LaLuAsBi (R3m)

This crystal was derived from LaLuSbBi (R3m; itself made from LaBi by substitution) by replacing Sb by As.

We optimised the atoms and lattice with plane-wave r2SCAN in VASP, keeping the symmetry. We then ran AM05 (VASP) on the result. For comparison we relaxed it with PBEsol (GPAW) and the machine-learned potential MACE-MPA-0.

Computing times, on virtual CPUs of a shared Intel Xeon server
Method | k-points | One run
r2SCAN (VASP) | 10×10×10 | not given
PBEsol (GPAW) | 10×10×10 | 5.7 min on 8 CPUs
AM05 (VASP) | 10×10×10 | not given
rSCAN (VASP) | 10×10×10 | not given
MACE-MPA-0 | n/a | under 1 s on 1 CPU
One run is the wall time to compute the 4-atom cell from scratch, at fixed geometry with those k-points, plus any analysis of its bands, orbitals and charges, which differs between methods.

The Fermi velocity is from interpolated bands, which at times puts it 10 to 20% too low. The density of states is a broadened average over interpolated bands, and can be 20% or more from the value at the Fermi level itself.

The crystal is trigonal (R3m). Its primitive cell in extended XYZ format, in Å:
4
Lattice="4.3583 0 0 -2.1792 -3.7744 0 0 2.5163 -7.1827" pbc="T T T"
As 0 -2.516 -3.467
La 0 0 -5.231
Lu 2.179 -1.258 -1.939
Bi 0 0 -0.137

Property | Method and value
Formation energy (eV/atom) | r2SCAN gives −1.410, PBEsol gives −1.172, MACE-MPA-0 gives −1.182
Volume per atom (Å³) | r2SCAN gives 29.54, PBEsol gives 28.38, MACE-MPA-0 gives 29.58
Bulk modulus (GPa) | MACE-MPA-0 gives 61
Density of states at E_F (states/eV per atom) | r2SCAN gives 0.12, PBEsol gives 0.19, AM05 gives 0.18
Mean Fermi velocity (10⁵ m/s) | PBEsol gives 5.9, AM05 gives 5.6

It has no band gap in r2SCAN. Local-orbital PBEsol in the program CP2K has no result, as it failed a test of convergence.

At 0 K, MACE-MPA-0 finds no imaginary vibration in a supercell of 16 atoms.